Relaxed structures: SnWO5

In SnWO5, one W atom in 4 (site 1 of 2) was replaced by V or Ta. All runs used one cell of 28 atoms, in which the atoms and the lattice relaxed.

SnWO5 (Pm), relaxed in r2SCAN (VASP):
{"group": "Pm", "cell": {"a": 6.339, "b": 3.768, "c": 7.507, "beta": 91.62}, "sites": [["O", "1a", 0.1168, 0, 0.5204], ["O", "1a", 0.307, 0, 0.8541], ["O", "1a", 0.3078, 0, 0.197], ["O", "1a", 0.6645, 0, 0.2704], ["O", "1a", 0.7288, 0, 0.6415], ["O", "1a", 0.8421, 0, 0.9778], ["O", "1b", 0.0158, 0.5, 0.7706], ["O", "1b", 0.0182, 0.5, 0.26], ["O", "1b", 0.4462, 0.5, 0.5307], ["O", "1b", 0.5499, 0.5, 0.0039], ["Sn", "1a", 0.4495, 0, 0.469], ["Sn", "1a", 0.9799, 0, 0.2397], ["W", "1a", 0.5159, 0, 0.025], ["W", "1a", 0.9837, 0, 0.74]]}

SnWO5 (Pm), relaxed in PBEsol (VASP):
{"group": "Pm", "cell": {"a": 6.337, "b": 3.762, "c": 7.531, "beta": 91.82}, "sites": [["O", "1a", 0.118, 0, 0.5215], ["O", "1a", 0.3023, 0, 0.8556], ["O", "1a", 0.3079, 0, 0.1958], ["O", "1a", 0.6636, 0, 0.2672], ["O", "1a", 0.7293, 0, 0.6398], ["O", "1a", 0.8394, 0, 0.9767], ["O", "1b", 0.0148, 0.5, 0.7712], ["O", "1b", 0.0221, 0.5, 0.2703], ["O", "1b", 0.4494, 0.5, 0.5345], ["O", "1b", 0.5477, 0.5, 0.0017], ["Sn", "1a", 0.4499, 0, 0.4671], ["Sn", "1a", 0.9799, 0, 0.2364], ["W", "1a", 0.5161, 0, 0.0235], ["W", "1a", 0.9855, 0, 0.739]]}

V substituting for W (site 1 of 2) in SnWO5 (Pm), 1 in 4, spin-polarized, relaxed in r2SCAN (VASP):
28
Lattice="-6.4106 3.7501 0.0507 6.4106 3.7501 -0.0507 0.0664 3.7501 -7.3753" pbc="T T T"
O -2.825 5.594 -7.235
W -2.949 7.5 -7.214
O -2.825 9.407 -7.235
W 3.322 7.5 -7.1
O -4.357 7.5 -5.982
O 0.2 5.63 -5.847
O 0.2 9.371 -5.847
O 2.047 7.5 -5.744
Sn -0.108 3.75 -5.585
Sn -0.048 7.5 -5.445
O -2.04 7.5 -5.291
O 4.307 7.5 -5.292
Sn 2.876 3.75 -3.999
Sn 2.887 7.5 -3.689
O 0.792 3.75 -3.632
O 0.682 7.5 -3.494
O 2.831 5.587 -3.423
O -3.58 5.663 -3.372
O -1.603 3.75 -2.684
O -1.802 7.5 -2.598
W -0.04 3.75 -1.872
V -0.327 7.5 -1.931
O 0.063 1.832 -1.713
O 0.063 5.668 -1.713
O -3.899 3.75 -1.373
O 1.885 3.75 -0.971
O 5.323 3.75 -0.197
O -1.031 3.75 -0.144

V substituting for W (site 1 of 2) in SnWO5 (Pm), 1 in 4, spin-polarized, relaxed in PBEsol (VASP):
28
Lattice="-6.4242 3.7413 0.0567 6.4242 3.7413 -0.0567 0.0733 3.7413 -7.3819" pbc="T T T"
O -2.84 5.579 -7.241
W -2.936 7.483 -7.222
O -2.84 9.386 -7.241
W 3.329 7.483 -7.104
O -4.356 7.483 -5.991
O 0.232 5.618 -5.886
O 0.232 9.347 -5.886
O 2.063 7.483 -5.735
Sn -0.11 3.741 -5.595
Sn -0.039 7.483 -5.433
O -2.039 7.483 -5.306
O 4.315 7.483 -5.307
Sn 2.877 3.741 -4.025
Sn 2.899 7.483 -3.686
O 0.799 3.741 -3.633
O 0.695 7.483 -3.483
O 2.852 5.564 -3.376
O -3.572 5.66 -3.319
O -1.59 3.741 -2.703
O -1.796 7.483 -2.625
W -0.03 3.741 -1.868
V -0.341 7.483 -1.922
O 0.055 1.823 -1.713
O 0.055 5.659 -1.713
O -3.873 3.741 -1.389
O 1.857 3.741 -0.952
O -1.048 3.741 -0.154
O 5.298 3.741 -0.211

Ta substituting for W (site 1 of 2) in SnWO5 (Pm), 1 in 4, spin-polarized, relaxed in r2SCAN (VASP):
28
Lattice="-6.3018 3.8081 0.108 6.3018 3.8081 -0.108 0.1292 3.8081 -7.5173" pbc="T T T"
W 3.397 7.616 -7.379
O -2.751 5.713 -7.346
O -2.751 9.52 -7.346
W -2.903 7.616 -7.246
O 2.063 7.616 -6.054
O -4.234 7.616 -5.912
O 0.213 5.711 -5.847
O 0.213 9.522 -5.847
Sn 0 3.808 -5.653
Sn 0.007 7.616 -5.65
O 4.313 7.616 -5.496
O -1.977 7.616 -5.396
Sn 2.944 3.808 -3.995
Sn 2.894 7.616 -4.035
O 0.802 7.616 -3.687
O 0.802 3.808 -3.648
O 2.804 5.718 -3.586
O -3.498 5.706 -3.478
O -1.674 3.808 -2.689
O -1.725 7.616 -2.65
W -0.076 3.808 -1.929
Ta -0.063 7.616 -1.901
O 0.134 1.958 -1.71
O 0.134 5.658 -1.71
O 1.992 3.808 -1.154
O -4.281 3.808 -1.041
O 5.261 3.808 -0.214
O -1.037 3.808 -0.143

Ta substituting for W (site 1 of 2) in SnWO5 (Pm), 1 in 4, spin-polarized, relaxed in PBEsol (VASP):
28
Lattice="-6.3106 3.7993 0.1121 6.3106 3.7993 -0.1121 0.1343 3.7993 -7.5184" pbc="T T T"
O -2.76 5.699 -7.357
W 3.401 7.599 -7.381
O -2.76 9.499 -7.357
W -2.905 7.599 -7.249
O 2.078 7.599 -6.047
O 0.258 5.698 -5.918
O -4.228 7.599 -5.906
O 0.258 9.5 -5.918
Sn 0.003 3.799 -5.647
Sn 0.01 7.599 -5.642
O 4.319 7.599 -5.511
O -1.979 7.599 -5.406
Sn 2.949 3.799 -3.997
Sn 2.903 7.599 -4.03
O 0.8 7.599 -3.682
O 0.807 3.799 -3.645
O 2.812 5.706 -3.535
O -3.498 5.692 -3.423
O -1.657 3.799 -2.705
O -1.717 7.599 -2.661
W -0.066 3.799 -1.915
Ta -0.06 7.599 -1.888
O 0.132 1.949 -1.699
O 0.132 5.65 -1.699
O 1.962 3.799 -1.14
O -4.307 3.799 -1.031
O -1.057 3.799 -0.152
O 5.249 3.799 -0.221
